Relaxed structures: La3InSn3

Films of La3InSn3 were cut with (001) or (100) faces. Each has the bulk's composition, and bare surfaces. Indices refer to the conventional cell of the ordered crystal (C2/m). The in-plane lattice was held at the bulk's, and all atoms relaxed.

La3InSn3 (C2/m), relaxed in PBEsol:
{"group": "C2/m", "cell": {"a": 11.949, "b": 4.69, "c": 15.448, "beta": 107.37}, "sites": [["In", "4i", 0.2268, 0.5, 0.3774], ["La", "4i", 0.0145, 0, 0.3774], ["La", "4i", 0.108, 0, 0.9232], ["La", "4i", 0.229, 0, 0.2263], ["Sn", "4i", 0.0019, 0.5, 0.2234], ["Sn", "4i", 0.1152, 0.5, 0.0752], ["Sn", "4i", 0.1341, 0.5, 0.5422]]}

La3InSn3 (C2/m), relaxed in r2SCAN+D3(BJ):
{"group": "C2/m", "cell": {"a": 12.068, "b": 4.724, "c": 15.576, "beta": 107.34}, "sites": [["In", "4i", 0.2273, 0.5, 0.3783], ["La", "4i", 0.0132, 0, 0.3769], ["La", "4i", 0.1068, 0, 0.9228], ["La", "4i", 0.2303, 0, 0.2269], ["Sn", "4i", 0.0033, 0.5, 0.2233], ["Sn", "4i", 0.1169, 0.5, 0.0756], ["Sn", "4i", 0.1337, 0.5, 0.5416]]}

The (001) surface of La3InSn3 (C2/m), 14.7 Å film, relaxed in r2SCAN:
14
Lattice="6.5169 0.0064 0 -1.7352 4.4214 0 0 0 25.5208" pbc="T T F"
Sn -0.06 2.527 6.384
La 3.353 3.867 6.43
La 1.616 0.634 8.644
Sn 4.699 1.844 8.593
In 0.054 2.572 10.932
La 3.271 3.835 10.925
Sn 2.149 0.843 12.139
Sn 4.79 1.88 13.382
In 0.367 0.144 14.589
La 1.932 3.309 14.596
Sn 2.239 0.879 16.928
La 5.322 2.089 16.877
Sn 0.482 0.189 19.137
La 1.85 3.277 19.091

The (001) surface of La3InSn3 (C2/m), 14.7 Å film, relaxed in PBEsol:
14
Lattice="6.4183 -0.0005 0 -1.7135 4.3661 0 0 0 25.5208" pbc="T T F"
Sn -0.047 2.501 6.464
La 3.257 3.797 6.53
La 1.593 0.625 8.696
Sn 4.629 1.817 8.662
In 0.054 2.54 10.95
La 3.242 3.791 10.954
Sn 2.114 0.83 12.139
Sn 4.717 1.851 13.381
In 0.358 0.141 14.571
La 1.875 3.255 14.566
La 5.237 2.055 16.824
Sn 2.201 0.864 16.859
La 1.86 3.249 18.991
Sn 0.459 0.18 19.057

The (001) surface of La3InSn3 (C2/m), 14.7 Å film, relaxed in r2SCAN+D3(BJ):
14
Lattice="6.4806 0.0055 0 -1.7261 4.3982 0 0 0 25.5208" pbc="T T F"
Sn -0.051 2.518 6.402
La 3.324 3.842 6.444
Sn 4.679 1.836 8.609
La 1.611 0.632 8.665
In 0.054 2.559 10.942
La 3.256 3.815 10.933
Sn 2.135 0.838 12.142
Sn 4.764 1.87 13.379
In 0.365 0.143 14.579
La 1.918 3.29 14.588
Sn 2.221 0.871 16.912
La 5.288 2.075 16.856
Sn 0.469 0.184 19.119
La 1.849 3.264 19.077

The (100) surface of La3InSn3 (C2/m), 11.4 Å film, relaxed in r2SCAN:
28
Lattice="15.6664 0 0 0 4.7497 0 0 0 23.9208" pbc="T T F"
In 6.974 0 6.467
La 4.609 2.375 6.59
Sn 9.695 0 7.631
Sn 2.624 0 7.782
La 0.317 2.375 7.885
Sn 14.034 0 8.944
Sn 5.316 0 9.044
La 7.663 2.375 8.978
La 11.604 2.375 9.046
Sn 1.019 0 10.388
La 3.371 2.375 10.375
Sn 9.526 0 10.559
La 14.739 2.375 11.636
In 12.351 0 11.658
La 6.355 0 12.285
In 8.742 2.375 12.263
Sn 11.568 2.375 13.362
La 2.056 0 13.545
Sn 4.408 2.375 13.533
La 9.49 0 14.875
La 13.431 0 14.943
Sn 0.11 2.375 14.877
Sn 7.059 2.375 14.976
La 5.11 0 16.035
Sn 2.803 2.375 16.138
Sn 11.398 2.375 16.29
La 0.818 0 17.331
In 14.12 2.375 17.454

The (100) surface of La3InSn3 (C2/m), 11.4 Å film, relaxed in PBEsol:
28
Lattice="15.4454 0 0 0 4.6903 0 0 0 23.9208" pbc="T T F"
In 6.874 0 6.538
La 4.532 2.345 6.67
Sn 9.579 0 7.698
Sn 2.578 0 7.846
La 0.307 2.345 7.932
Sn 13.82 0 8.992
La 7.541 2.345 9.023
Sn 5.247 0 9.1
La 11.438 2.345 9.153
Sn 1.006 0 10.394
La 3.324 2.345 10.401
Sn 9.374 0 10.602
La 14.545 2.345 11.636
In 12.201 0 11.655
La 6.251 0 12.285
In 8.595 2.345 12.266
Sn 11.422 2.345 13.319
La 2.026 0 13.519
Sn 4.344 2.345 13.526
La 9.358 0 14.768
Sn 0.104 2.345 14.82
La 13.255 0 14.898
Sn 6.976 2.345 14.928
La 5.043 0 15.989
Sn 2.773 2.345 16.075
Sn 11.217 2.345 16.222
La 0.818 0 17.251
In 13.922 2.345 17.383

The (100) surface of La3InSn3 (C2/m), 11.4 Å film, relaxed in r2SCAN+D3(BJ):
28
Lattice="15.5744 0 0 0 4.7248 0 0 0 23.9208" pbc="T T F"
In 6.941 0 6.475
La 4.581 2.362 6.594
Sn 9.651 0 7.635
Sn 2.606 0 7.797
La 0.308 2.362 7.888
Sn 13.949 0 8.965
La 7.62 2.362 8.986
Sn 5.289 0 9.051
La 11.54 2.362 9.06
Sn 1.015 0 10.391
La 3.356 2.362 10.384
Sn 9.468 0 10.561
La 14.656 2.362 11.645
In 12.278 0 11.663
La 6.313 0 12.276
In 8.691 2.362 12.258
Sn 11.502 2.362 13.36
La 2.039 0 13.537
Sn 4.38 2.362 13.529
La 9.429 0 14.861
La 13.35 0 14.935
Sn 0.106 2.362 14.87
Sn 7.02 2.362 14.956
La 5.087 0 16.032
Sn 2.789 2.362 16.124
Sn 11.319 2.362 16.285
La 0.814 0 17.327
In 14.029 2.362 17.446
